Relaxed structures: Hf4C2AsTe

In Hf4C2AsTe, one C atom in 8 was replaced by B, N or P. All runs used one cell of 32 atoms, in which the atoms and the lattice relaxed.

Hf4C2AsTe (P-6m2), relaxed in optPBE-vdW (VASP):
{"group": "P-6m2", "cell": {"a": 3.487, "c": 12.874}, "sites": [["As", "1a", 0, 0, 0], ["C", "2i", "2/3", "1/3", 0.2404], ["Hf", "2g", 0, 0, 0.3321], ["Hf", "2h", "1/3", "2/3", 0.1457], ["Te", "1d", "1/3", "2/3", 0.5]]}

B substituting for C in Hf4C2AsTe (P-6m2), 1 in 8, relaxed in r2SCAN (our DFT code):
{"group": "P3m1", "cell": {"a": 6.971, "c": 12.767}, "sites": [["As", "1c", "2/3", "1/3", 0.9987], ["As", "3d", 0.1669, 0.3339, 0.9993], ["B", "1a", 0, 0, 0.2416], ["C", "1a", 0, 0, 0.7598], ["C", "3d", 0.0002, 0.5001, 0.7595], ["C", "3d", 0.5003, 0.0006, 0.2403], ["Hf", "1b", "1/3", "2/3", 0.1442], ["Hf", "1b", "1/3", "2/3", 0.8548], ["Hf", "1c", "2/3", "1/3", 0.3321], ["Hf", "1c", "2/3", "1/3", 0.6679], ["Hf", "3d", 0.1664, 0.3329, 0.6679], ["Hf", "3d", 0.1689, 0.3379, 0.334], ["Hf", "3d", 0.333, 0.1665, 0.8551], ["Hf", "3d", 0.3363, 0.1681, 0.1432], ["Te", "1b", "1/3", "2/3", 0.5014], ["Te", "3d", 0.3339, 0.1669, 0.5006]]}

B substituting for C in Hf4C2AsTe (P-6m2), 1 in 8, relaxed in PBEsol (our DFT code):
{"group": "P3m1", "cell": {"a": 6.883, "c": 12.757}, "sites": [["As", "1c", "2/3", "1/3", 0.9987], ["As", "3d", 0.1669, 0.3337, 0.9994], ["B", "1a", 0, 0, 0.2418], ["C", "1a", 0, 0, 0.7595], ["C", "3d", 0.0001, 0.5, 0.7593], ["C", "3d", 0.5002, 0.0003, 0.2405], ["Hf", "1b", "1/3", "2/3", 0.1454], ["Hf", "1b", "1/3", "2/3", 0.8537], ["Hf", "1c", "2/3", "1/3", 0.3329], ["Hf", "1c", "2/3", "1/3", 0.6671], ["Hf", "3d", 0.1664, 0.3329, 0.6671], ["Hf", "3d", 0.1692, 0.3384, 0.3348], ["Hf", "3d", 0.3329, 0.1665, 0.854], ["Hf", "3d", 0.3371, 0.1685, 0.1442], ["Te", "1b", "1/3", "2/3", 0.5014], ["Te", "3d", 0.3337, 0.1669, 0.5005]]}

B substituting for C in Hf4C2AsTe (P-6m2), 1 in 8, relaxed in optPBE-vdW (VASP):
{"group": "P3m1", "cell": {"a": 7.0, "c": 12.885}, "sites": [["As", "1c", "2/3", "1/3", 0.9986], ["As", "3d", 0.1669, 0.3338, 0.9993], ["B", "1a", 0, 0, 0.2417], ["C", "1a", 0, 0, 0.7596], ["C", "3d", 0.0001, 0.5001, 0.7593], ["C", "3d", 0.5002, 0.0004, 0.2404], ["Hf", "1b", "1/3", "2/3", 0.1452], ["Hf", "1b", "1/3", "2/3", 0.8539], ["Hf", "1c", "2/3", "1/3", 0.3319], ["Hf", "1c", "2/3", "1/3", 0.6682], ["Hf", "3d", 0.1664, 0.3329, 0.6682], ["Hf", "3d", 0.169, 0.338, 0.3337], ["Hf", "3d", 0.333, 0.1665, 0.8542], ["Hf", "3d", 0.3366, 0.1683, 0.1441], ["Te", "1b", "1/3", "2/3", 0.5016], ["Te", "3d", 0.3338, 0.1669, 0.5006]]}

B substituting for C in Hf4C2AsTe (P-6m2), 1 in 8, relaxed in HSE06 (our DFT code):
{"group": "P3m1", "cell": {"a": 6.952, "c": 12.784}, "sites": [["As", "1c", "2/3", "1/3", 0.9987], ["As", "3d", 0.1669, 0.3339, 0.9993], ["B", "1a", 0, 0, 0.2418], ["C", "1a", 0, 0, 0.7598], ["C", "3d", 0.0002, 0.5001, 0.7594], ["C", "3d", 0.5003, 0.0006, 0.2403], ["Hf", "1b", "1/3", "2/3", 0.1445], ["Hf", "1b", "1/3", "2/3", 0.8546], ["Hf", "1c", "2/3", "1/3", 0.3328], ["Hf", "1c", "2/3", "1/3", 0.6672], ["Hf", "3d", 0.1664, 0.3328, 0.6673], ["Hf", "3d", 0.169, 0.3381, 0.3347], ["Hf", "3d", 0.333, 0.1665, 0.8548], ["Hf", "3d", 0.3365, 0.1683, 0.1434], ["Te", "1b", "1/3", "2/3", 0.5013], ["Te", "3d", 0.3338, 0.1669, 0.5006]]}

N substituting for C in Hf4C2AsTe (P-6m2), 1 in 8, relaxed in r2SCAN (our DFT code):
{"group": "P3m1", "cell": {"a": 6.94, "c": 12.715}, "sites": [["As", "1c", "2/3", "1/3", 0.0012], ["As", "3d", 0.1661, 0.3321, 0.0008], ["C", "1a", 0, 0, 0.7598], ["C", "3d", 0.0001, 0.5, 0.7601], ["C", "3d", 0.5, 0.0001, 0.2398], ["Hf", "1b", "1/3", "2/3", 0.1446], ["Hf", "1b", "1/3", "2/3", 0.8558], ["Hf", "1c", "2/3", "1/3", 0.3329], ["Hf", "1c", "2/3", "1/3", 0.6675], ["Hf", "3d", 0.1667, 0.3334, 0.6675], ["Hf", "3d", 0.1671, 0.3343, 0.3318], ["Hf", "3d", 0.3332, 0.1666, 0.8553], ["Hf", "3d", 0.3355, 0.1678, 0.1453], ["N", "1a", 0, 0, 0.2397], ["Te", "1b", "1/3", "2/3", 0.4984], ["Te", "3d", 0.3328, 0.1664, 0.4994]]}

N substituting for C in Hf4C2AsTe (P-6m2), 1 in 8, relaxed in PBEsol (our DFT code):
{"group": "P3m1", "cell": {"a": 6.857, "c": 12.698}, "sites": [["As", "1c", "2/3", "1/3", 0.0011], ["As", "3d", 0.1661, 0.3323, 0.0007], ["C", "1a", 0, 0, 0.7595], ["C", "3d", 0.0001, 0.5, 0.7598], ["C", "3d", 0.5, 0.0001, 0.2403], ["Hf", "1b", "1/3", "2/3", 0.1455], ["Hf", "1b", "1/3", "2/3", 0.8549], ["Hf", "1c", "2/3", "1/3", 0.3336], ["Hf", "1c", "2/3", "1/3", 0.6667], ["Hf", "3d", 0.1667, 0.3334, 0.3325], ["Hf", "3d", 0.1667, 0.3335, 0.6667], ["Hf", "3d", 0.3334, 0.1667, 0.8544], ["Hf", "3d", 0.3346, 0.1673, 0.1462], ["N", "1a", 0, 0, 0.2399], ["Te", "1b", "1/3", "2/3", 0.4985], ["Te", "3d", 0.3329, 0.1664, 0.4995]]}

N substituting for C in Hf4C2AsTe (P-6m2), 1 in 8, relaxed in optPBE-vdW (VASP):
{"group": "P3m1", "cell": {"a": 6.969, "c": 12.836}, "sites": [["As", "1c", "2/3", "1/3", 0.0012], ["As", "3d", 0.1661, 0.3322, 0.0008], ["C", "1a", 0, 0, 0.7596], ["C", "3d", 0.0001, 0.5001, 0.7599], ["C", "3d", 0.5, 0.0001, 0.2401], ["Hf", "1b", "1/3", "2/3", 0.1456], ["Hf", "1b", "1/3", "2/3", 0.8548], ["Hf", "1c", "2/3", "1/3", 0.3326], ["Hf", "1c", "2/3", "1/3", 0.6678], ["Hf", "3d", 0.1667, 0.3334, 0.6678], ["Hf", "3d", 0.167, 0.3339, 0.3315], ["Hf", "3d", 0.3333, 0.1666, 0.8543], ["Hf", "3d", 0.3352, 0.1676, 0.1462], ["N", "1a", 0, 0, 0.2398], ["Te", "1b", "1/3", "2/3", 0.4984], ["Te", "3d", 0.3328, 0.1664, 0.4995]]}

N substituting for C in Hf4C2AsTe (P-6m2), 1 in 8, relaxed in HSE06 (our DFT code):
{"group": "P3m1", "cell": {"a": 6.921, "c": 12.729}, "sites": [["As", "1c", "2/3", "1/3", 0.0011], ["As", "3d", 0.1661, 0.3322, 0.0008], ["C", "1a", 0, 0, 0.7596], ["C", "3d", 0.0001, 0.5, 0.76], ["C", "3d", 0.5001, 0.0001, 0.24], ["Hf", "1b", "1/3", "2/3", 0.1448], ["Hf", "1b", "1/3", "2/3", 0.8556], ["Hf", "1c", "2/3", "1/3", 0.3335], ["Hf", "1c", "2/3", "1/3", 0.6669], ["Hf", "3d", 0.1667, 0.3334, 0.6669], ["Hf", "3d", 0.1671, 0.3341, 0.3324], ["Hf", "3d", 0.3333, 0.1666, 0.8551], ["Hf", "3d", 0.3352, 0.1676, 0.1454], ["N", "1a", 0, 0, 0.2397], ["Te", "1b", "1/3", "2/3", 0.4985], ["Te", "3d", 0.3328, 0.1664, 0.4994]]}

P substituting for C in Hf4C2AsTe (P-6m2), 1 in 8, relaxed in r2SCAN (our DFT code):
{"group": "P3m1", "cell": {"a": 7.032, "c": 12.744}, "sites": [["As", "1c", "2/3", "1/3", 0.9953], ["As", "3d", 0.1667, 0.3333, 0.9995], ["C", "1a", 0, 0, 0.7598], ["C", "3d", 0.5002, 0.0003, 0.7599], ["C", "3d", 0.5008, 0.0015, 0.239], ["Hf", "1b", "1/3", "2/3", 0.1418], ["Hf", "1b", "1/3", "2/3", 0.8547], ["Hf", "1c", "2/3", "1/3", 0.3333], ["Hf", "1c", "2/3", "1/3", 0.6682], ["Hf", "3d", 0.1659, 0.3319, 0.6687], ["Hf", "3d", 0.1804, 0.3609, 0.3364], ["Hf", "3d", 0.3316, 0.1658, 0.8545], ["Hf", "3d", 0.352, 0.176, 0.1404], ["P", "1a", 0, 0, 0.2437], ["Te", "1b", "1/3", "2/3", 0.5073], ["Te", "3d", 0.3339, 0.1669, 0.5002]]}

P substituting for C in Hf4C2AsTe (P-6m2), 1 in 8, relaxed in PBEsol (our DFT code):
{"group": "P3m1", "cell": {"a": 6.948, "c": 12.718}, "sites": [["As", "1c", "2/3", "1/3", 0.995], ["As", "3d", 0.1666, 0.3332, 0.9995], ["C", "1a", 0, 0, 0.7597], ["C", "3d", 0.5001, 0.0002, 0.7597], ["C", "3d", 0.5004, 0.0008, 0.2395], ["Hf", "1b", "1/3", "2/3", 0.1431], ["Hf", "1b", "1/3", "2/3", 0.8537], ["Hf", "1c", "2/3", "1/3", 0.3339], ["Hf", "1c", "2/3", "1/3", 0.6675], ["Hf", "3d", 0.1658, 0.3316, 0.668], ["Hf", "3d", 0.1796, 0.3592, 0.3373], ["Hf", "3d", 0.3317, 0.1659, 0.8537], ["Hf", "3d", 0.3522, 0.1761, 0.1411], ["P", "1a", 0, 0, 0.2432], ["Te", "1b", "1/3", "2/3", 0.5072], ["Te", "3d", 0.3338, 0.1669, 0.5002]]}

P substituting for C in Hf4C2AsTe (P-6m2), 1 in 8, relaxed in optPBE-vdW (VASP):
{"group": "P3m1", "cell": {"a": 7.064, "c": 12.858}, "sites": [["As", "1c", "2/3", "1/3", 0.995], ["As", "3d", 0.1666, 0.3332, 0.9995], ["C", "1a", 0, 0, 0.7597], ["C", "3d", 0.5001, 0.0003, 0.7598], ["C", "3d", 0.5007, 0.0013, 0.2391], ["Hf", "1b", "1/3", "2/3", 0.1426], ["Hf", "1b", "1/3", "2/3", 0.8538], ["Hf", "1c", "2/3", "1/3", 0.333], ["Hf", "1c", "2/3", "1/3", 0.6686], ["Hf", "3d", 0.1658, 0.3317, 0.6691], ["Hf", "3d", 0.1807, 0.3613, 0.3362], ["Hf", "3d", 0.3316, 0.1658, 0.8537], ["Hf", "3d", 0.3529, 0.1764, 0.1411], ["P", "1a", 0, 0, 0.2436], ["Te", "1b", "1/3", "2/3", 0.5076], ["Te", "3d", 0.3338, 0.1669, 0.5001]]}

P substituting for C in Hf4C2AsTe (P-6m2), 1 in 8, relaxed in HSE06 (our DFT code):
{"group": "P3m1", "cell": {"a": 7.013, "c": 12.755}, "sites": [["As", "1c", "2/3", "1/3", 0.9953], ["As", "3d", 0.1666, 0.3332, 0.9996], ["C", "1a", 0, 0, 0.7597], ["C", "3d", 0.5001, 0.0003, 0.7598], ["C", "3d", 0.5007, 0.0013, 0.2392], ["Hf", "1b", "1/3", "2/3", 0.1422], ["Hf", "1b", "1/3", "2/3", 0.8546], ["Hf", "1c", "2/3", "1/3", 0.3338], ["Hf", "1c", "2/3", "1/3", 0.6675], ["Hf", "3d", 0.166, 0.3319, 0.6681], ["Hf", "3d", 0.1799, 0.3599, 0.337], ["Hf", "3d", 0.3317, 0.1658, 0.8544], ["Hf", "3d", 0.352, 0.176, 0.1406], ["P", "1a", 0, 0, 0.2434], ["Te", "1b", "1/3", "2/3", 0.507], ["Te", "3d", 0.3338, 0.1669, 0.5001]]}
